Relaxed structures: SnGe3S2Se2

Biaxial strain was applied to SnGe3S2Se2 in the (0001) plane. Positive strain is tensile. Indices refer to the conventional cell of the ordered crystal (R3m). The atoms and the rest of the lattice relaxed, so that the only stress is the imposed one.

SnGe3S2Se2 (R3m), relaxed in SG4 (VASP):
{"group": "R3m", "cell": {"a": 3.888, "c": 38.837}, "sites": [["Ge", "3a", 0, 0, 0.0039], ["Ge", "3a", 0, 0, 0.2538], ["Ge", "3a", 0, 0, 0.7467], ["S", "3a", 0, 0, 0.371], ["S", "3a", 0, 0, 0.8779], ["Se", "3a", 0, 0, 0.1178], ["Se", "3a", 0, 0, 0.6249], ["Sn", "3a", 0, 0, 0.504]]}

SnGe3S2Se2 (R3m), relaxed in r2SCAN (our DFT code) (doubtful: it relaxed to a cell whose proportions differ from the given one's by over 8%):
{"group": "R3m", "cell": {"a": 3.89, "c": 43.466}, "sites": [["Ge", "3a", 0, 0, 0.2498], ["Ge", "3a", 0, 0, 0.7424], ["Ge", "3a", 0, 0, 0.9934], ["S", "3a", 0, 0, 0.1259], ["S", "3a", 0, 0, 0.6327], ["Se", "3a", 0, 0, 0.378], ["Se", "3a", 0, 0, 0.8854], ["Sn", "3a", 0, 0, 0.4923]]}

SnGe3S2Se2 (R3m), -0.5% biaxial strain in the (0001) plane, relaxed in PBEsol (our DFT code):
{"group": "R3m", "cell": {"a": 3.884, "c": 39.657}, "sites": [["Ge", "3a", 0, 0, 0.2522], ["Ge", "3a", 0, 0, 0.7454], ["Ge", "3a", 0, 0, 0.9954], ["S", "3a", 0, 0, 0.1231], ["S", "3a", 0, 0, 0.6298], ["Se", "3a", 0, 0, 0.376], ["Se", "3a", 0, 0, 0.8828], ["Sn", "3a", 0, 0, 0.4952]]}

SnGe3S2Se2 (R3m), -0.5% biaxial strain in the (0001) plane, relaxed in SG4 (VASP):
{"group": "R3m", "cell": {"a": 3.868, "c": 39.06}, "sites": [["Ge", "3a", 0, 0, 0.0039], ["Ge", "3a", 0, 0, 0.2539], ["Ge", "3a", 0, 0, 0.7467], ["S", "3a", 0, 0, 0.3709], ["S", "3a", 0, 0, 0.878], ["Se", "3a", 0, 0, 0.1176], ["Se", "3a", 0, 0, 0.6249], ["Sn", "3a", 0, 0, 0.5041]]}

SnGe3S2Se2 (R3m), -0.5% biaxial strain in the (0001) plane, relaxed in r2SCAN (our DFT code) (doubtful: it relaxed to a cell whose proportions differ from the given one's by over 8%):
{"group": "R3m", "cell": {"a": 3.87, "c": 44.07}, "sites": [["Ge", "3a", 0, 0, 0.2498], ["Ge", "3a", 0, 0, 0.7421], ["Ge", "3a", 0, 0, 0.9934], ["S", "3a", 0, 0, 0.1259], ["S", "3a", 0, 0, 0.633], ["Se", "3a", 0, 0, 0.378], ["Se", "3a", 0, 0, 0.8859], ["Sn", "3a", 0, 0, 0.4919]]}

SnGe3S2Se2 (R3m), -0.5% biaxial strain in the (0001) plane, relaxed in HSE06 (our DFT code) (doubtful: it relaxed to a cell whose proportions differ from the given one's by over 8%):
{"group": "R3m", "cell": {"a": 3.883, "c": 42.997}, "sites": [["Ge", "3a", 0, 0, 0.2501], ["Ge", "3a", 0, 0, 0.7429], ["Ge", "3a", 0, 0, 0.9937], ["S", "3a", 0, 0, 0.1256], ["S", "3a", 0, 0, 0.6323], ["Se", "3a", 0, 0, 0.3778], ["Se", "3a", 0, 0, 0.885], ["Sn", "3a", 0, 0, 0.4927]]}

SnGe3S2Se2 (R3m), -0.5% biaxial strain in the (0001) plane, relaxed in LDA (CP2K):
{"group": "R3m", "cell": {"a": 3.85, "c": 39.569}, "sites": [["Ge", "3a", 0, 0, 0.0048], ["Ge", "3a", 0, 0, 0.2549], ["Ge", "3a", 0, 0, 0.7482], ["S", "3a", 0, 0, 0.3698], ["S", "3a", 0, 0, 0.8765], ["Se", "3a", 0, 0, 0.117], ["Se", "3a", 0, 0, 0.6237], ["Sn", "3a", 0, 0, 0.5052]]}

SnGe3S2Se2 (R3m), -1% biaxial strain in the (0001) plane, relaxed in PBEsol (our DFT code):
{"group": "R3m", "cell": {"a": 3.865, "c": 39.892}, "sites": [["Ge", "3a", 0, 0, 0.0046], ["Ge", "3a", 0, 0, 0.2546], ["Ge", "3a", 0, 0, 0.7478], ["S", "3a", 0, 0, 0.3701], ["S", "3a", 0, 0, 0.8769], ["Se", "3a", 0, 0, 0.1171], ["Se", "3a", 0, 0, 0.624], ["Sn", "3a", 0, 0, 0.5049]]}

SnGe3S2Se2 (R3m), -1% biaxial strain in the (0001) plane, relaxed in SG4 (VASP):
{"group": "R3m", "cell": {"a": 3.848, "c": 39.284}, "sites": [["Ge", "3a", 0, 0, 0.004], ["Ge", "3a", 0, 0, 0.254], ["Ge", "3a", 0, 0, 0.7468], ["S", "3a", 0, 0, 0.3708], ["S", "3a", 0, 0, 0.8779], ["Se", "3a", 0, 0, 0.1175], ["Se", "3a", 0, 0, 0.6248], ["Sn", "3a", 0, 0, 0.5042]]}

SnGe3S2Se2 (R3m), -1% biaxial strain in the (0001) plane, relaxed in r2SCAN (our DFT code) (doubtful: it relaxed to a cell whose proportions differ from the given one's by over 8%):
{"group": "R3m", "cell": {"a": 3.851, "c": 44.757}, "sites": [["Ge", "3a", 0, 0, 0.2498], ["Ge", "3a", 0, 0, 0.7418], ["Ge", "3a", 0, 0, 0.9933], ["S", "3a", 0, 0, 0.1259], ["S", "3a", 0, 0, 0.6333], ["Se", "3a", 0, 0, 0.3781], ["Se", "3a", 0, 0, 0.8862], ["Sn", "3a", 0, 0, 0.4916]]}

SnGe3S2Se2 (R3m), -1% biaxial strain in the (0001) plane, relaxed in HSE06 (our DFT code) (doubtful: it relaxed to a cell whose proportions differ from the given one's by over 8%):
{"group": "R3m", "cell": {"a": 3.863, "c": 43.486}, "sites": [["Ge", "3a", 0, 0, 0.0064], ["Ge", "3a", 0, 0, 0.2574], ["Ge", "3a", 0, 0, 0.75], ["S", "3a", 0, 0, 0.3674], ["S", "3a", 0, 0, 0.8744], ["Se", "3a", 0, 0, 0.1147], ["Se", "3a", 0, 0, 0.6222], ["Sn", "3a", 0, 0, 0.5076]]}

SnGe3S2Se2 (R3m), -1% biaxial strain in the (0001) plane, relaxed in LDA (CP2K):
{"group": "R3m", "cell": {"a": 3.83, "c": 39.803}, "sites": [["Ge", "3a", 0, 0, 0.2518], ["Ge", "3a", 0, 0, 0.745], ["Ge", "3a", 0, 0, 0.9952], ["S", "3a", 0, 0, 0.1235], ["S", "3a", 0, 0, 0.6304], ["Se", "3a", 0, 0, 0.3763], ["Se", "3a", 0, 0, 0.8832], ["Sn", "3a", 0, 0, 0.4947]]}

SnGe3S2Se2 (R3m), -1.5% biaxial strain in the (0001) plane, relaxed in PBEsol (our DFT code):
{"group": "R3m", "cell": {"a": 3.845, "c": 40.128}, "sites": [["Ge", "3a", 0, 0, 0.0046], ["Ge", "3a", 0, 0, 0.2547], ["Ge", "3a", 0, 0, 0.7478], ["S", "3a", 0, 0, 0.37], ["S", "3a", 0, 0, 0.8769], ["Se", "3a", 0, 0, 0.1169], ["Se", "3a", 0, 0, 0.624], ["Sn", "3a", 0, 0, 0.505]]}

SnGe3S2Se2 (R3m), -1.5% biaxial strain in the (0001) plane, relaxed in SG4 (VASP):
{"group": "R3m", "cell": {"a": 3.829, "c": 39.505}, "sites": [["Ge", "3a", 0, 0, 0.004], ["Ge", "3a", 0, 0, 0.2541], ["Ge", "3a", 0, 0, 0.7468], ["S", "3a", 0, 0, 0.3707], ["S", "3a", 0, 0, 0.878], ["Se", "3a", 0, 0, 0.1173], ["Se", "3a", 0, 0, 0.6248], ["Sn", "3a", 0, 0, 0.5043]]}

SnGe3S2Se2 (R3m), -1.5% biaxial strain in the (0001) plane, relaxed in r2SCAN (our DFT code) (doubtful: it relaxed to a cell whose proportions differ from the given one's by over 8%):
{"group": "R3m", "cell": {"a": 3.831, "c": 45.629}, "sites": [["Ge", "3a", 0, 0, 0.2498], ["Ge", "3a", 0, 0, 0.7413], ["Ge", "3a", 0, 0, 0.9933], ["S", "3a", 0, 0, 0.126], ["S", "3a", 0, 0, 0.6336], ["Se", "3a", 0, 0, 0.3781], ["Se", "3a", 0, 0, 0.8867], ["Sn", "3a", 0, 0, 0.4911]]}

SnGe3S2Se2 (R3m), -1.5% biaxial strain in the (0001) plane, relaxed in HSE06 (our DFT code) (doubtful: it relaxed to a cell whose proportions differ from the given one's by over 8%):
{"group": "R3m", "cell": {"a": 3.844, "c": 44.146}, "sites": [["Ge", "3a", 0, 0, 0.0064], ["Ge", "3a", 0, 0, 0.2577], ["Ge", "3a", 0, 0, 0.7499], ["S", "3a", 0, 0, 0.3672], ["S", "3a", 0, 0, 0.8744], ["Se", "3a", 0, 0, 0.1143], ["Se", "3a", 0, 0, 0.6222], ["Sn", "3a", 0, 0, 0.508]]}

SnGe3S2Se2 (R3m), -1.5% biaxial strain in the (0001) plane, relaxed in LDA (CP2K):
{"group": "R3m", "cell": {"a": 3.811, "c": 40.044}, "sites": [["Ge", "3a", 0, 0, 0.0048], ["Ge", "3a", 0, 0, 0.2551], ["Ge", "3a", 0, 0, 0.7482], ["S", "3a", 0, 0, 0.3695], ["S", "3a", 0, 0, 0.8766], ["Se", "3a", 0, 0, 0.1167], ["Se", "3a", 0, 0, 0.6236], ["Sn", "3a", 0, 0, 0.5054]]}

SnGe3S2Se2 (R3m), -1.5% biaxial strain in the (0001) plane, other dimensions held, relaxed in PBEsol (our DFT code):
{"group": "R3m", "cell": {"a": 3.845, "c": 39.431}, "sites": [["Ge", "3a", 0, 0, 0.0042], ["Ge", "3a", 0, 0, 0.2542], ["Ge", "3a", 0, 0, 0.7473], ["S", "3a", 0, 0, 0.3705], ["S", "3a", 0, 0, 0.8774], ["Se", "3a", 0, 0, 0.1174], ["Se", "3a", 0, 0, 0.6244], ["Sn", "3a", 0, 0, 0.5044]]}

SnGe3S2Se2 (R3m), -1.5% biaxial strain in the (0001) plane, other dimensions held, relaxed in SG4 (VASP):
{"group": "R3m", "cell": {"a": 3.829, "c": 38.836}, "sites": [["Ge", "3a", 0, 0, 0.0035], ["Ge", "3a", 0, 0, 0.2534], ["Ge", "3a", 0, 0, 0.7461], ["S", "3a", 0, 0, 0.3714], ["S", "3a", 0, 0, 0.8786], ["Se", "3a", 0, 0, 0.1179], ["Se", "3a", 0, 0, 0.6254], ["Sn", "3a", 0, 0, 0.5036]]}

SnGe3S2Se2 (R3m), -1.5% biaxial strain in the (0001) plane, other dimensions held, relaxed in r2SCAN (our DFT code) (doubtful: it relaxed to a cell whose proportions differ from the given one's by over 8%):
{"group": "R3m", "cell": {"a": 3.831, "c": 43.482}, "sites": [["Ge", "3a", 0, 0, 0.2503], ["Ge", "3a", 0, 0, 0.7425], ["Ge", "3a", 0, 0, 0.9937], ["S", "3a", 0, 0, 0.1254], ["S", "3a", 0, 0, 0.6326], ["Se", "3a", 0, 0, 0.3777], ["Se", "3a", 0, 0, 0.8855], ["Sn", "3a", 0, 0, 0.4923]]}

SnGe3S2Se2 (R3m), -1.5% biaxial strain in the (0001) plane, other dimensions held, relaxed in HSE06 (our DFT code) (doubtful: the k-mesh, or the interpolation on it, may be too coarse):
{"group": "R3m", "cell": {"a": 3.844, "c": 42.541}, "sites": [["Ge", "3a", 0, 0, 0.006], ["Ge", "3a", 0, 0, 0.2568], ["Ge", "3a", 0, 0, 0.7495], ["S", "3a", 0, 0, 0.368], ["S", "3a", 0, 0, 0.8749], ["Se", "3a", 0, 0, 0.1152], ["Se", "3a", 0, 0, 0.6225], ["Sn", "3a", 0, 0, 0.507]]}

SnGe3S2Se2 (R3m), -1.5% biaxial strain in the (0001) plane, other dimensions held, relaxed in LDA (CP2K):
{"group": "R3m", "cell": {"a": 3.811, "c": 39.334}, "sites": [["Ge", "3a", 0, 0, 0.0045], ["Ge", "3a", 0, 0, 0.2546], ["Ge", "3a", 0, 0, 0.7478], ["S", "3a", 0, 0, 0.3701], ["S", "3a", 0, 0, 0.877], ["Se", "3a", 0, 0, 0.1171], ["Se", "3a", 0, 0, 0.624], ["Sn", "3a", 0, 0, 0.5049]]}
